Computed properties of Cd2Pb2PAs3 (C2)

Cd2Pb2PAs3 was built from Cd2Sn2PAs3 (C2) by replacing Sn by Pb.

Method
VASP relaxed the cell in r2SCAN, with PBE PAW potentials (P, As, Cd, Pb_d), a 450 eV cutoff, Gaussian smearing of 0.02 eV. A copy was also relaxed with PBEsol (VASP), the machine-learned potential SevenNet-0 and BEEF-vdW (VASP).

Computing times, on virtual CPUs of a shared Intel Xeon server
Method | k-points | One run
r2SCAN (VASP) | 5×5×5 | not given
PBEsol (VASP) | 5×5×5 | not given
BEEF-vdW (VASP) | 5×5×5 | not given
TASK (GPAW) | 5×5×5 | 3.3 min on 4 CPUs
TPSSh (VASP) | 3×3×3 | not given
HSE06 (VASP) | 3×3×3 | not given
SevenNet-0 | n/a | under 1 s on 1 CPU
One run is the wall time to compute the 8-atom cell from scratch, at fixed geometry with those k-points, plus any analysis of its bands, orbitals and charges, which differs between methods. Semilocal runs correct the energies, forces and stresses of HSE06 (VASP) for a coarse k-mesh, and a single run's time leaves them out.

The formation energy's elemental references include orthorhombic P. BEEF-vdW is a GGA with nonlocal correlation for dispersion forces, fitted with surface chemistry in mind.

Properties
Formation energy (eV/atom): r2SCAN gives −0.047, PBEsol gives 0.087, SevenNet-0 gives 0.059, BEEF-vdW gives 0.049
Volume per atom (Å³): r2SCAN gives 29.24, PBEsol gives 28.73, SevenNet-0 gives 30.49, BEEF-vdW gives 31.06
Bulk modulus (GPa): r2SCAN gives 51, PBEsol gives 51, SevenNet-0 gives 44, BEEF-vdW gives 40
Shear modulus (GPa): r2SCAN gives 22, PBEsol gives 20, SevenNet-0 gives 11, BEEF-vdW gives 18
Debye temperature from elasticity (K): r2SCAN gives 202, PBEsol gives 192, SevenNet-0 gives 143, BEEF-vdW gives 181

It has no band gap in r2SCAN.

Stability
At 0 K, PBEsol finds no imaginary vibration at the zone centre.

Structure
The crystal is monoclinic (C2). Its primitive cell in extended XYZ format, in Å:
8
Lattice="6.8601 -3.094 0.0556 6.8601 3.094 0.0556 -2.7712 0 5.4887" pbc="T T T"
P 5.474 -1.599 2.8
As 6.86 1.546 0.056
As 8.177 1.477 4.271
As 2.772 1.477 1.329
Cd -0.733 -0.005 4.725
Cd 11.682 -0.005 0.875
Pb 7.53 -0.075 2.137
Pb 3.419 -0.075 3.463

Cd has 3 As at 2.66 to 2.67 and 1 P at 2.57 Å.